Computed properties of Mg4VO5 (I4/m)

The starting structure is a calculated one from the Alexandria database (agm006131215).

Structure relaxed by HSE06 in our DFT code. Also run on that structure: PBEsol+SOC (VASP) and PBEsol+U (VASP; U = 4 eV on V d). Relaxed separately: r2SCAN (our DFT code).

Computing times, on virtual CPUs of a shared AMD EPYC server
Method | k-points | One run
HSE06 (our DFT code) | 7×7×7 | 41 s on 8 CPUs
HSE06 (VASP) | 4×4×4 | not given
r2SCAN (our DFT code) | 7×7×7 | 49 s on 1 CPU
PBEsol+SOC (VASP) | 7×7×7 | not given
PBEsol+U (VASP) | 7×7×7 | not given
rMS-RPBEl (VASP) | 7×7×7 | not given
r2SCAN+D3(BJ)-ATM (our DFT code) | 7×7×7 | 27 s on 1 CPU
N12-SX (VASP) | 4×4×4 | not given
PBEsol+DMFT (w2dynamics) | 10×10×10 | not given
One run is the wall time to compute the 10-atom cell from scratch, at fixed geometry with those k-points, plus any analysis of its bands, orbitals and charges, which differs between methods. Semilocal runs correct the energies, forces and stresses of HSE06 (VASP) for a coarse k-mesh, and a single run's time leaves them out. DMFT's k-points and times are for primitive cells, which can have fewer atoms, and one run covers its bands and all the iterations of its loop.

Bulk Mg4VO5 was computed with parallel spins. At its relaxed geometry under PBEsol, the lower of two antiparallel starts ends about 85 meV per magnetic atom lower, so the moment, gap and stability given are not the ground state's.

data_Mg4VO5
_symmetry_space_group_name_H-M 'I4/m'
_symmetry_Int_Tables_number 87
_cell_length_a 6.677
_cell_length_b 6.677
_cell_length_c 4.242
_cell_angle_alpha 90
_cell_angle_beta 90
_cell_angle_gamma 90
loop_
_atom_site_label
_atom_site_fract_x
_atom_site_fract_y
_atom_site_fract_z
O1 0 0 0.5
O2 0.305 0.1032 0
Mg1 0.1996 0.3989 0
V1 0 0 0

Mg has 6 O at 2.08 to 2.12 Å; V has 6 O at 2.12 to 2.15 Å.

Property | Method and value
Band gap (eV) | HSE06 gives 2.72, r2SCAN gives 1.51, PBEsol+SOC gives 0.39, PBEsol+U gives 1.79
Formation energy (eV/atom) | HSE06 gives −2.727, r2SCAN gives −2.802
Spin moment per atom (μB) | HSE06 gives 0.30, r2SCAN gives 0.30, PBEsol+SOC gives 0.30, PBEsol+U gives 0.30
Volume per atom (Å³) | HSE06 gives 9.46, r2SCAN gives 9.48
Harmonic-mean electron mass (m_e) | r2SCAN gives 0.366

In HSE06 the valence edge is mainly V d; the conduction edge is mainly O s and Mg s. Dynamical mean-field theory (PBEsol+DMFT in w2dynamics; U = 5.8 eV and J = 0.64 eV on V d; a static U of 8 eV on O p) describes the paramagnet at 600 K. Such results depend on U and J, and a gap is typically 0.6 eV off. The paramagnet is an insulator, whose states are 90% V d just below the gap and 7% just above. It has a gap of about 3.2 eV and unscreened d moments of up to 2.9 μB.

At 0 K, PBEsol in our DFT code finds no imaginary vibration at the zone centre.